Relaxed structures: BeCd3Te3Se

In BeCd3Te3Se, every Be atom was replaced by Mg or Zn. Each began in the structure of BeCd3Te3Se, and the atoms and the lattice relaxed within its symmetry.

BeCd3Te3Se (R3m), relaxed in r2SCAN (our DFT code):
{"group": "R3m", "cell": {"a": 8.828, "c": 10.69}, "sites": [["Be", "3a", 0, 0, 0.0137], ["Cd", "9b", 0.0094, 0.5047, 0.9946], ["Se", "3a", 0, 0, 0.2271], ["Te", "9b", 0.1822, 0.3644, 0.5918]]}

BeCd3Te3Se (R3m), relaxed in r2SCAN+D3(BJ) (GPAW):
{"group": "R3m", "cell": {"a": 8.761, "c": 10.614}, "sites": [["Be", "3a", 0, 0, 0.0132], ["Cd", "9b", 0.0093, 0.5047, 0.9948], ["Se", "3a", 0, 0, 0.2274], ["Te", "9b", 0.1821, 0.3641, 0.5916]]}

MgCd3Te3Se (R3m), relaxed in r2SCAN (our DFT code):
{"group": "R3m", "cell": {"a": 9.078, "c": 11.132}, "sites": [["Cd", "9b", 0.1714, 0.3428, 0.3375], ["Mg", "3a", 0, 0, 0.9853], ["Se", "3a", 0, 0, 0.7519], ["Te", "9b", 0.0062, 0.5031, 0.7501]]}

ZnCd3Te3Se (R3m), relaxed in r2SCAN (our DFT code):
{"group": "R3m", "cell": {"a": 8.98, "c": 10.941}, "sites": [["Cd", "9b", 0.0113, 0.5057, 0.9962], ["Se", "3a", 0, 0, 0.239], ["Te", "9b", 0.174, 0.348, 0.5875], ["Zn", "3a", 0, 0, 0.0099]]}

ZnCd3Te3Se (R3m), relaxed in PBEsol (our DFT code):
{"group": "R3m", "cell": {"a": 8.896, "c": 10.842}, "sites": [["Cd", "9b", 0.0108, 0.5054, 0.9961], ["Se", "3a", 0, 0, 0.2397], ["Te", "9b", 0.174, 0.348, 0.5872], ["Zn", "3a", 0, 0, 0.0104]]}

ZnCd3Te3Se (R3m), relaxed in r2SCAN+D3(BJ) (GPAW):
{"group": "R3m", "cell": {"a": 8.908, "c": 10.854}, "sites": [["Cd", "9b", 0.011, 0.5055, 0.9963], ["Se", "3a", 0, 0, 0.2388], ["Te", "9b", 0.1741, 0.3481, 0.5875], ["Zn", "3a", 0, 0, 0.0097]]}
